Relaxed structures: BaAu2AlSn

One point defect at a time was put into BaAu2AlSn: Al vacancy; Sn-on-Au antisite (4-fold site); Sn-on-Au antisite (9-fold site). The perfect cell has 30 atoms. Its lattice was held, and the atoms relaxed.

BaAu2AlSn (P4/nmm), relaxed in r2SCAN:
{"group": "P4/nmm", "origin": 2, "cell": {"a": 4.787, "c": 10.705}, "sites": [["Al", "2c", 0.25, 0.25, 0.1039], ["Au", "2a", 0.25, 0.75, 0], ["Au", "2c", 0.25, 0.25, 0.3438], ["Ba", "2c", 0.25, 0.25, 0.7567], ["Sn", "2b", 0.25, 0.75, 0.5]]}

BaAu2AlSn (P4/nmm), relaxed in PBEsol:
{"group": "P4/nmm", "origin": 2, "cell": {"a": 4.725, "c": 10.658}, "sites": [["Al", "2c", 0.25, 0.25, 0.1071], ["Au", "2a", 0.25, 0.75, 0], ["Au", "2c", 0.25, 0.25, 0.3467], ["Ba", "2c", 0.25, 0.25, 0.7567], ["Sn", "2b", 0.25, 0.75, 0.5]]}

A neutral Al vacancy in BaAu2AlSn (P4/nmm), 30-atom cell, relaxed in r2SCAN:
{"group": "Cmm2", "cell": {"a": 6.77, "b": 20.311, "c": 10.705}, "sites": [["Al", "2b", 0, 0.5, 0.0959], ["Al", "4e", 0, 0.1661, 0.1009], ["Al", "4e", 0, 0.3409, 0.9095], ["Au", "2a", 0, 0, 0.6009], ["Au", "2b", 0, 0.5, 0.3369], ["Au", "4c", 0.25, 0.25, 0.0016], ["Au", "4e", 0, 0.1687, 0.3393], ["Au", "4e", 0, 0.3335, 0.6731], ["Au", "8f", 0.2217, 0.0743, 0.0031], ["Ba", "2a", 0, 0, 0.2495], ["Ba", "2b", 0, 0.5, 0.7588], ["Ba", "4e", 0, 0.1634, 0.7633], ["Ba", "4e", 0, 0.3332, 0.2369], ["Sn", "4c", 0.25, 0.25, 0.5063], ["Sn", "8f", 0.2363, 0.4113, 0.4974]]}

A neutral Al vacancy in BaAu2AlSn (P4/nmm), 30-atom cell, relaxed in PBEsol:
{"group": "Cmm2", "cell": {"a": 6.682, "b": 20.045, "c": 10.658}, "sites": [["Al", "2b", 0, 0.5, 0.0972], ["Al", "4e", 0, 0.1662, 0.1028], ["Al", "4e", 0, 0.342, 0.9084], ["Au", "2a", 0, 0, 0.6112], ["Au", "2b", 0, 0.5, 0.3389], ["Au", "4c", 0.25, 0.25, 0.0007], ["Au", "4e", 0, 0.1688, 0.3418], ["Au", "4e", 0, 0.3336, 0.6702], ["Au", "8f", 0.2183, 0.0733, 0.0009], ["Ba", "2a", 0, 0, 0.2495], ["Ba", "2b", 0, 0.5, 0.7593], ["Ba", "4e", 0, 0.1635, 0.7636], ["Ba", "4e", 0, 0.3337, 0.2351], ["Sn", "4c", 0.25, 0.25, 0.5059], ["Sn", "8f", 0.2387, 0.4121, 0.4973]]}
